Relaxed structures: SnGe11Si2

One point defect at a time was put into SnGe11Si2: Si vacancy (site 1 of 2); Ge vacancy (site 9 of 11); Si interstitial. The perfect cell has 42 atoms. Its lattice was held, and the atoms relaxed.

SnGe11Si2 (Cm), relaxed in r2SCAN:
{"group": "Cm", "cell": {"a": 6.984, "b": 4.032, "c": 23.19, "beta": 95.76}, "sites": [["Ge", "2a", 0.0349, 0.5, 0.6047], ["Ge", "2a", 0.0704, 0.5, 0.7111], ["Ge", "2a", 0.1441, 0, 0.4322], ["Ge", "2a", 0.1766, 0.5, 0.0298], ["Ge", "2a", 0.2488, 0, 0.7462], ["Ge", "2a", 0.2842, 0, 0.8527], ["Ge", "2a", 0.3564, 0.5, 0.5694], ["Ge", "2a", 0.3964, 0, 0.189], ["Ge", "2a", 0.4317, 0, 0.295], ["Ge", "2a", 0.4627, 0.5, 0.8879], ["Ge", "2a", 0.4981, 0.5, 0.9944], ["Si", "2a", 0.1093, 0, 0.3279], ["Si", "2a", 0.3218, 0.5, 0.4654], ["Sn", "2a", 0.2146, 0.5, 0.1443]]}

SnGe11Si2 (Cm), relaxed in PBEsol:
{"group": "Cm", "cell": {"a": 6.987, "b": 4.034, "c": 23.144, "beta": 95.78}, "sites": [["Ge", "2a", 0.002, 0, 0.0061], ["Ge", "2a", 0.0375, 0, 0.1127], ["Ge", "2a", 0.0679, 0.5, 0.7037], ["Ge", "2a", 0.1034, 0.5, 0.8099], ["Ge", "2a", 0.1435, 0, 0.4303], ["Ge", "2a", 0.2159, 0.5, 0.1477], ["Ge", "2a", 0.2514, 0.5, 0.2543], ["Ge", "2a", 0.3237, 0, 0.9713], ["Ge", "2a", 0.3557, 0.5, 0.5669], ["Ge", "2a", 0.4296, 0, 0.2889], ["Ge", "2a", 0.4652, 0, 0.3955], ["Si", "2a", 0.1781, 0, 0.5344], ["Si", "2a", 0.3904, 0.5, 0.6713], ["Sn", "2a", 0.2858, 0, 0.8569]]}

A neutral Si vacancy (site 1 of 2) in SnGe11Si2 (Cm), 42-atom cell, spin-polarized, relaxed in r2SCAN:
41
Lattice="-6.0486 -3.4922 -0.0001 0 6.9843 0.0001 2.0158 -1.1643 -23.0727" pbc="T T T"
Ge -4.035 -4.568 -22.976
Ge -2.018 -1.098 -22.966
Ge -0.003 2.391 -22.962
Ge -2.016 -1.153 -20.489
Ge -0.005 2.337 -20.484
Ge -4.036 2.352 -20.496
Ge -4.033 0.011 -19.673
Ge -0.003 0.002 -19.651
Ge -2.019 3.499 -19.661
Ge -0.002 -0.057 -17.171
Ge -4.031 -0.048 -17.195
Ge -2.019 3.442 -17.187
Ge -4.034 -2.38 -16.362
Ge -2.018 1.111 -16.359
Ge 0.001 4.582 -16.352
Ge -4.034 -2.433 -13.887
Ge -2.013 1.057 -13.884
Ge 0.001 4.511 -13.873
Ge -1.997 -1.276 -13.083
Ge -4.05 2.218 -13.085
Ge 0.001 2.166 -12.991
Si -1.991 -1.345 -10.678
Si -4.053 2.149 -10.678
Si 0.002 2.087 -10.535
Ge -4.001 -0.173 -9.946
Ge -2.043 3.318 -9.944
Ge 0.002 -0.307 -9.665
Si -3.969 0.088 -7.561
Si -2.075 3.576 -7.559
Ge 0.001 4.936 -7.219
Ge -4.153 -2.23 -6.869
Ge -1.896 1.26 -6.864
Ge 0 4.892 -4.682
Ge -4.015 -2.156 -4.442
Ge -2.032 1.335 -4.436
Sn -1.955 -0.995 -3.372
Sn -4.094 2.5 -3.374
Sn 0.001 2.572 -3.444
Ge -0.002 2.431 -0.759
Ge -2.009 -1.097 -0.715
Ge -4.044 2.396 -0.717

A neutral Si vacancy (site 1 of 2) in SnGe11Si2 (Cm), 42-atom cell, spin-polarized, relaxed in PBEsol (doubtful):
41
Lattice="-6.0515 -3.4938 0.0003 0.0002 6.9874 -0.0001 2.0179 -1.1641 -23.026" pbc="T T T"
Ge -2.001 -1.148 -22.92
Ge 0.015 2.343 -22.918
Ge -4.011 2.351 -22.931
Ge -4.033 2.338 -20.451
Ge -2.016 -1.16 -20.444
Ge -0.001 2.332 -20.441
Ge -4.035 0.006 -19.626
Ge 0 0.001 -19.613
Ge -2.018 3.497 -19.62
Ge -4.051 -0.009 -17.148
Ge -0.02 -0.011 -17.129
Ge -2.035 3.485 -17.144
Ge -4.051 -2.338 -16.318
Ge -2.043 1.159 -16.314
Ge -0.016 4.639 -16.315
Ge -4.067 -2.349 -13.843
Ge -2.064 1.151 -13.838
Ge -0.034 4.617 -13.838
Ge -2.033 -1.178 -13.034
Ge -4.1 2.319 -13.006
Ge -0.038 2.27 -12.997
Si -2.036 -1.193 -10.625
Si -0.051 2.234 -10.572
Si -4.131 2.309 -10.584
Ge -4.077 -0.05 -9.933
Ge -2.074 3.456 -9.932
Ge -0.085 -0.074 -9.564
Si -3.991 0.018 -7.538
Si -2.014 3.521 -7.536
Ge -1.777 1.097 -7.064
Ge 0.039 4.88 -7.075
Ge -4.144 -2.368 -6.925
Ge -1.946 1.186 -4.578
Ge 0.053 4.717 -4.587
Ge -3.965 -2.287 -4.477
Sn -1.917 -1.107 -3.37
Sn -3.981 2.347 -3.4
Sn 0.041 2.367 -3.401
Ge -1.998 -1.147 -0.717
Ge -4.011 2.338 -0.738
Ge 0.013 2.357 -0.738

A neutral Ge vacancy (site 9 of 11) in SnGe11Si2 (Cm), 42-atom cell, spin-polarized, relaxed in r2SCAN:
41
Lattice="-6.0486 -3.4922 -0.0001 0 6.9843 0.0001 2.0158 -1.1643 -23.0727" pbc="T T T"
Ge -1.998 -1.273 -22.865
Ge 1.994 5.713 -22.866
Ge -0.001 2.169 -22.767
Ge -1.973 -1.34 -20.399
Ge -4.075 2.154 -20.399
Ge 0 2.068 -20.244
Ge -3.999 -0.178 -19.629
Ge -2.049 3.315 -19.626
Ge -0.001 -0.312 -19.266
Ge -3.95 0.059 -17.188
Ge -2.097 3.55 -17.185
Ge 0.001 4.959 -16.769
Ge -4.296 -2.309 -16.491
Ge -1.754 1.184 -16.488
Ge 0 4.871 -14.184
Ge -4.041 -2.181 -14.038
Ge -2.008 1.311 -14.035
Ge 0 2.51 -13.252
Ge -2.001 -1.016 -13.228
Ge -4.048 2.478 -13.228
Si -2.012 -1.083 -10.811
Si -4.037 2.409 -10.811
Si -0.001 2.445 -10.824
Ge -4.028 0.082 -10.029
Ge 0 0.095 -10.047
Ge -2.02 3.573 -10.026
Si -4.029 0.037 -7.603
Si -0.002 0.045 -7.614
Si -2.019 3.528 -7.599
Ge -4.035 -2.295 -6.827
Ge -2.016 1.194 -6.818
Ge 0.001 4.691 -6.838
Ge -4.035 -2.356 -4.361
Ge 0.004 4.63 -4.369
Ge -2.016 1.126 -4.346
Sn -2.014 -1.215 -3.253
Sn -4.031 2.298 -3.259
Sn -0.001 2.301 -3.261
Ge -4.03 2.225 -0.597
Ge -0.006 2.226 -0.599
Ge -2.018 5.673 -0.588

A neutral Ge vacancy (site 9 of 11) in SnGe11Si2 (Cm), 42-atom cell, spin-polarized, relaxed in PBEsol:
41
Lattice="-6.0515 -3.4938 0.0003 0.0002 6.9874 -0.0001 2.0179 -1.1641 -23.026" pbc="T T T"
Ge -1.996 -1.255 -22.797
Ge 1.991 5.733 -22.798
Ge -0.002 2.184 -22.701
Ge -1.953 -1.315 -20.326
Ge -4.097 2.182 -20.325
Ge 0 2.078 -20.182
Ge -4 -0.164 -19.582
Ge -2.05 3.329 -19.577
Ge -0.001 -0.276 -19.121
Ge -3.953 0.048 -17.136
Ge -2.097 3.541 -17.128
Ge 0.001 4.985 -16.741
Ge -4.354 -2.353 -16.503
Ge -1.698 1.139 -16.502
Ge 0.002 4.858 -14.17
Ge -4.044 -2.194 -14.042
Ge -2.004 1.3 -14.039
Ge -2.002 -1.027 -13.224
Ge -4.046 2.468 -13.224
Ge 0.002 2.498 -13.244
Si -2.014 -1.095 -10.804
Si -4.034 2.399 -10.805
Si 0.001 2.435 -10.816
Ge -4.029 0.072 -10.024
Ge 0.001 0.085 -10.047
Ge -2.02 3.564 -10.02
Si -4.03 0.033 -7.597
Si -0.001 0.04 -7.612
Si -2.02 3.525 -7.592
Ge -4.036 -2.3 -6.824
Ge -2.015 1.19 -6.813
Ge 0.002 4.69 -6.836
Ge -4.038 -2.349 -4.353
Ge 0.005 4.641 -4.362
Ge -2.016 1.134 -4.335
Sn -2.015 -1.212 -3.233
Sn -4.034 2.306 -3.238
Sn 0 2.309 -3.24
Ge -4.035 2.242 -0.578
Ge -0.006 2.244 -0.58
Ge -2.02 5.687 -0.571

A neutral Si interstitial in SnGe11Si2 (Cm), 42-atom cell, relaxed in r2SCAN:
43
Lattice="-6.0486 -3.4922 -0.0001 0 6.9843 0.0001 2.0158 -1.1643 -23.0727" pbc="T T T"
Ge -2.002 -1.086 -22.788
Ge -3.936 2.271 -22.829
Ge 0.035 2.308 -22.849
Ge -3.969 2.32 -20.368
Ge 0.067 2.338 -20.386
Ge -1.963 -1.146 -20.338
Ge -3.979 0.004 -19.569
Ge 0.064 0.015 -19.599
Ge -1.955 3.497 -19.605
Ge 0.058 0.017 -17.153
Ge -1.962 3.506 -17.157
Ge -3.987 0.018 -17.13
Ge -3.978 -2.313 -16.359
Ge -1.963 1.181 -16.365
Ge 0.045 4.677 -16.359
Ge -3.981 -2.306 -13.92
Ge -1.965 1.189 -13.924
Ge 0.046 4.682 -13.923
Ge -1.967 -1.138 -13.131
Ge -3.984 2.351 -13.133
Ge 0.05 2.355 -13.134
Si -1.971 -1.132 -10.749
Si -3.992 2.358 -10.745
Si 0.043 2.364 -10.747
Ge -3.99 0.032 -10.007
Ge 0.04 0.035 -10.011
Ge -1.974 3.528 -10.015
Si -3.978 0.032 -7.616
Si 0.044 0.035 -7.62
Si -1.967 3.534 -7.625
Ge -3.985 -2.298 -6.899
Ge -1.968 1.209 -6.9
Ge 0.053 4.69 -6.905
Ge -1.99 1.232 -4.45
Ge -4 -2.272 -4.448
Ge 0.022 4.737 -4.408
Sn -2.064 -1.05 -3.305
Sn 0.034 2.315 -3.315
Sn -3.929 2.434 -3.28
Ge 0.03 4.711 -1.651
Ge -5.971 -1.244 -0.588
Ge -2.054 -1.114 -0.587
Si -3.926 2.338 -0.606

A neutral Si interstitial in SnGe11Si2 (Cm), 42-atom cell, relaxed in PBEsol:
43
Lattice="-6.0515 -3.4938 0.0003 0.0002 6.9874 -0.0001 2.0179 -1.1641 -23.026" pbc="T T T"
Ge -3.929 2.246 -22.783
Ge 0.065 2.341 -22.81
Ge -2.029 -1.055 -22.748
Ge -1.973 -1.133 -20.297
Ge -3.972 2.322 -20.325
Ge 0.069 2.351 -20.348
Ge 0.063 0.023 -19.577
Ge -1.958 3.507 -19.582
Ge -3.985 0.012 -19.521
Ge -3.992 0.022 -17.085
Ge 0.057 0.022 -17.127
Ge -1.963 3.514 -17.13
Ge -3.981 -2.313 -16.325
Ge -1.964 1.188 -16.334
Ge 0.041 4.686 -16.325
Ge -3.982 -2.308 -13.883
Ge -1.965 1.191 -13.891
Ge 0.045 4.687 -13.886
Ge -1.968 -1.136 -13.097
Ge -3.985 2.351 -13.097
Ge 0.051 2.356 -13.102
Si -1.971 -1.133 -10.714
Si -3.992 2.356 -10.71
Si 0.045 2.363 -10.716
Ge -3.991 0.029 -9.987
Ge 0.042 0.032 -9.992
Ge -1.973 3.528 -10
Si -3.979 0.024 -7.596
Si 0.046 0.029 -7.599
Si -1.965 3.529 -7.61
Ge -3.982 -2.308 -6.894
Ge -1.969 1.204 -6.9
Ge 0.055 4.685 -6.901
Ge -1.995 1.226 -4.452
Ge -3.998 -2.285 -4.444
Ge 0.023 4.721 -4.403
Sn -2.06 -1.058 -3.296
Sn 0.033 2.296 -3.3
Sn -3.932 2.423 -3.264
Ge 0.023 4.695 -1.646
Ge -5.972 -1.269 -0.584
Ge -2.075 -1.077 -0.589
Si -3.893 2.366 -0.605
